Computed properties of Ca2CrNbO6 (P21/c)

The starting structure is a calculated one from the Open Quantum Materials Database.

Method
The geometry is from HSE06 (our DFT code, 420 eV cutoff) under symmetry constraints. Values from r2SCAN (our DFT code) and the machine-learned potential PET-OMat-S follow a separate relaxation.

Computing times, on virtual CPUs of a shared AMD EPYC server
Method | k-points | One run
HSE06 (our DFT code) | 5×4×3 | 73 s on 6 CPUs
HSE06 (VASP) | 3×3×2 | not given
r2SCAN (our DFT code) | 5×4×3 | 83 s on 2 CPUs
r2SCAN+rVV10 (our DFT code) | 5×4×3 | 47 s on 2 CPUs
HSE12 (our DFT code) | 3×2×2 | 86 s on 2 CPUs
PET-OMat-S | n/a | under 1 s on 1 CPU
PBEsol+DMFT (w2dynamics) | 6×6×4 | not given
One run is the wall time to compute the 20-atom cell from scratch, at fixed geometry with those k-points, plus any analysis of its bands, orbitals and charges, which differs between methods. Semilocal runs correct the energies, forces and stresses of HSE06 (VASP) for a coarse k-mesh, and a single run's time leaves them out. DMFT's k-points and times are for primitive cells, which can have fewer atoms, and one run covers its bands and all the iterations of its loop.

Bulk Ca2CrNbO6 was computed with parallel spins. At its relaxed geometry under PBEsol, one antiparallel start ends about 45 meV per magnetic atom lower, so the moment, gap and stability given are not the ground state's.

Structure
The crystal is monoclinic (P21/c). Its primitive cell in extended XYZ format, in Å:
20
Lattice="5.396 0 0.0027 0 5.5024 0 -5.3775 0 7.6831" pbc="T T T"
O -4.256 3.895 7.366
O 4.274 1.608 0.32
O 1.585 1.143 4.161
O -1.567 4.359 3.524
O -3.796 1.156 7.349
O 3.814 4.347 0.337
O 1.125 3.907 4.178
O -1.107 1.596 3.508
O -2.246 2.875 5.767
O 2.264 2.627 1.918
O -0.425 0.124 5.76
O 0.443 5.379 1.926
Ca -0.048 2.993 1.911
Ca 0.067 2.51 5.774
Ca 2.755 0.242 1.933
Ca -2.737 5.261 5.753
Cr -2.689 2.751 3.842
Cr 0 0 0
Nb 2.698 2.751 0.001
Nb 0.009 0 3.843

Properties
Property | HSE06 | r2SCAN | PET-OMat-S
Band gap (eV) | 3.52 | 1.84 | n/a
Formation energy (eV/atom) | −2.912 | −3.077 | n/a
Spin moment per atom (μB) | 0.30 | 0.30 | n/a
Volume per atom (Å³) | 11.41 | 11.45 | 11.95

In HSE06 the conduction edge is mainly Nb d and Cr d. PBEsol in our DFT code disagrees on the band gap, giving 0.71 eV. Dynamical mean-field theory (PBEsol+DMFT in w2dynamics; U = 5.7 eV and J = 0.7 eV on Cr d; U = 3.1 eV and J = 0.48 eV on Nb d; a static U of 8 eV on O p) describes the paramagnet at 600 K. Such results depend on U and J, and a gap is typically 0.6 eV off. The paramagnet is an insulator, whose states are 78% Cr and Nb d just below the gap and 85% just above. It has a gap of about 2.6 eV and unscreened d moments of up to 2.9 μB.

Stability
At 0 K, PBEsol in our DFT code finds no imaginary vibration at the zone centre.